Relaxed structures: MoPd2

Films of MoPd2 with (0001) faces were cut to different thicknesses. Each has the bulk's composition, and bare surfaces. The in-plane lattice was held at the bulk's, and all atoms relaxed.

MoPd2 (R-3m), relaxed in rVV10 (VASP):
{"group": "R-3m", "cell": {"a": 2.819, "c": 20.654}, "sites": [["Mo", "3a", 0, 0, 0], ["Pd", "6c", 0, 0, 0.2244]]}

MoPd2 (R-3m), relaxed in r2SCAN+rVV10 (VASP):
{"group": "R-3m", "cell": {"a": 2.767, "c": 20.32}, "sites": [["Mo", "3a", 0, 0, 0], ["Pd", "6c", 0, 0, 0.2241]]}

MoPd2 (R-3m), relaxed in MS-B86bl (VASP):
{"group": "R-3m", "cell": {"a": 2.766, "c": 20.29}, "sites": [["Mo", "3a", 0, 0, 0], ["Pd", "6c", 0, 0, 0.2242]]}

MoPd2 (R-3m), relaxed in BLYP (SIESTA):
{"group": "R-3m", "cell": {"a": 2.842, "c": 20.892}, "sites": [["Mo", "3a", 0, 0, 0], ["Pd", "6c", 0, 0, 0.2252]]}

The (0001) surface of MoPd2 (R-3m), 6.7 Å film, relaxed in r2SCAN (VASP):
3
Lattice="2.7753 0 0 -1.3876 2.4034 0 0 0 17.4108" pbc="T T F"
Pd 0 0 6.516
Mo 1.388 0.801 8.705
Pd 0 1.602 10.894

The (0001) surface of MoPd2 (R-3m), 6.7 Å film, relaxed in PBEsol (Quantum ESPRESSO):
3
Lattice="2.7553 0 0 -1.3777 2.3862 0 0 0 17.4108" pbc="T T F"
Pd 0 0 6.535
Mo 1.378 0.795 8.705
Pd 0 1.591 10.876

The (0001) surface of MoPd2 (R-3m), 6.7 Å film, relaxed in rVV10 (VASP):
3
Lattice="2.8194 0 0 -1.4097 2.4417 0 0 0 17.4108" pbc="T T F"
Pd 0 0 6.485
Mo 1.41 0.814 8.705
Pd 0 1.628 10.926

The (0001) surface of MoPd2 (R-3m), 6.7 Å film, relaxed in MS-B86bl (VASP):
3
Lattice="2.7666 0 0 -1.3833 2.3959 0 0 0 17.4108" pbc="T T F"
Pd 0 0 6.525
Mo 1.383 0.799 8.705
Pd 0 1.597 10.886

The (0001) surface of MoPd2 (R-3m), 6.7 Å film, relaxed in BLYP (SIESTA):
3
Lattice="2.8423 0 0 -1.4211 2.4615 0 0 0 17.4108" pbc="T T F"
Pd 0 0 6.48
Mo 1.421 0.82 8.705
Pd 0 1.641 10.93

The (0001) surface of MoPd2 (R-3m), 13.5 Å film, relaxed in r2SCAN (VASP):
6
Lattice="2.7753 0 0 -1.3876 2.4034 0 0 0 24.1361" pbc="T T F"
Pd 0 0 6.474
Mo 1.388 0.801 8.664
Pd 0 1.602 10.891
Pd 1.388 0.801 13.245
Mo 0 1.602 15.472
Pd 0 0 17.662

The (0001) surface of MoPd2 (R-3m), 13.5 Å film, relaxed in PBEsol (Quantum ESPRESSO):
6
Lattice="2.7553 0 0 -1.3777 2.3862 0 0 0 24.1361" pbc="T T F"
Pd 0 0 6.529
Mo 1.378 0.795 8.7
Pd 0 1.591 10.908
Pd 1.378 0.795 13.229
Mo 0 1.591 15.437
Pd 0 0 17.608

The (0001) surface of MoPd2 (R-3m), 13.5 Å film, relaxed in rVV10 (VASP):
6
Lattice="2.8194 0 0 -1.4097 2.4417 0 0 0 24.1361" pbc="T T F"
Pd 0 0 6.4
Mo 1.41 0.814 8.622
Pd 0 1.628 10.875
Pd 1.41 0.814 13.262
Mo 0 1.628 15.515
Pd 0 0 17.736

The (0001) surface of MoPd2 (R-3m), 13.5 Å film, relaxed in MS-B86bl (VASP):
6
Lattice="2.7666 0 0 -1.3833 2.3959 0 0 0 24.1361" pbc="T T F"
Pd 0 0 6.511
Mo 1.383 0.799 8.69
Pd 0 1.597 10.903
Pd 1.383 0.799 13.233
Mo 0 1.597 15.446
Pd 0 0 17.625

The (0001) surface of MoPd2 (R-3m), 13.5 Å film, relaxed in BLYP (SIESTA):
6
Lattice="2.8423 0 0 -1.4211 2.4615 0 0 0 24.1361" pbc="T T F"
Pd 0 0 6.359
Mo 1.421 0.82 8.586
Pd 0 1.641 10.845
Pd 1.421 0.82 13.291
Mo 0 1.641 15.55
Pd 0 0 17.777

The (0001) surface of MoPd2 (R-3m), 20.2 Å film, relaxed in r2SCAN (VASP):
9
Lattice="2.7753 0 0 -1.3876 2.4034 0 0 0 30.8615" pbc="T T F"
Pd 0 0 6.443
Mo 1.388 0.801 8.632
Pd 0 1.602 10.859
Pd 1.388 0.801 13.207
Mo 0 1.602 15.431
Pd 0 0 17.654
Pd 0 1.602 20.003
Mo 0 0 22.23
Pd 1.388 0.801 24.419

The (0001) surface of MoPd2 (R-3m), 20.2 Å film, relaxed in PBEsol (Quantum ESPRESSO):
9
Lattice="2.7553 0 0 -1.3777 2.3862 0 0 0 30.8615" pbc="T T F"
Pd 0 0 6.528
Mo 1.378 0.795 8.698
Pd 0 1.591 10.906
Pd 1.378 0.795 13.226
Mo 0 1.591 15.431
Pd 0 0 17.635
Pd 0 1.591 19.955
Mo 0 0 22.163
Pd 1.378 0.795 24.334

The (0001) surface of MoPd2 (R-3m), 20.2 Å film, relaxed in rVV10 (VASP):
9
Lattice="2.8194 0 0 -1.4097 2.4417 0 0 0 30.8615" pbc="T T F"
Pd 0 0 6.32
Mo 1.41 0.814 8.542
Pd 0 1.628 10.795
Pd 1.41 0.814 13.18
Mo 0 1.628 15.431
Pd 0 0 17.681
Pd 0 1.628 20.066
Mo 0 0 22.32
Pd 1.41 0.814 24.541

The (0001) surface of MoPd2 (R-3m), 20.2 Å film, relaxed in r2SCAN+rVV10 (VASP):
9
Lattice="2.7671 0 0 -1.3836 2.3964 0 0 0 30.8615" pbc="T T F"
Pd 0 0 6.465
Mo 1.384 0.799 8.653
Pd 0 1.598 10.877
Pd 1.384 0.799 13.21
Mo 0 1.598 15.431
Pd 0 0 17.651
Pd 0 1.598 19.985
Mo 0 0 22.209
Pd 1.384 0.799 24.396

The (0001) surface of MoPd2 (R-3m), 20.2 Å film, relaxed in MS-B86bl (VASP):
9
Lattice="2.7666 0 0 -1.3833 2.3959 0 0 0 30.8615" pbc="T T F"
Pd 0 0 6.486
Mo 1.383 0.799 8.666
Pd 0 1.597 10.883
Pd 1.383 0.799 13.219
Mo 0 1.597 15.431
Pd 0 0 17.643
Pd 0 1.597 19.978
Mo 0 0 22.195
Pd 1.383 0.799 24.376

The (0001) surface of MoPd2 (R-3m), 20.2 Å film, relaxed in BLYP (SIESTA):
9
Lattice="2.8423 0 0 -1.4211 2.4615 0 0 0 30.8615" pbc="T T F"
Pd 0 0 6.241
Mo 1.421 0.82 8.469
Pd 0 1.641 10.728
Pd 1.421 0.82 13.173
Mo 0 1.641 15.431
Pd 0 0 17.689
Pd 0 1.641 20.134
Mo 0 0 22.393
Pd 1.421 0.82 24.62
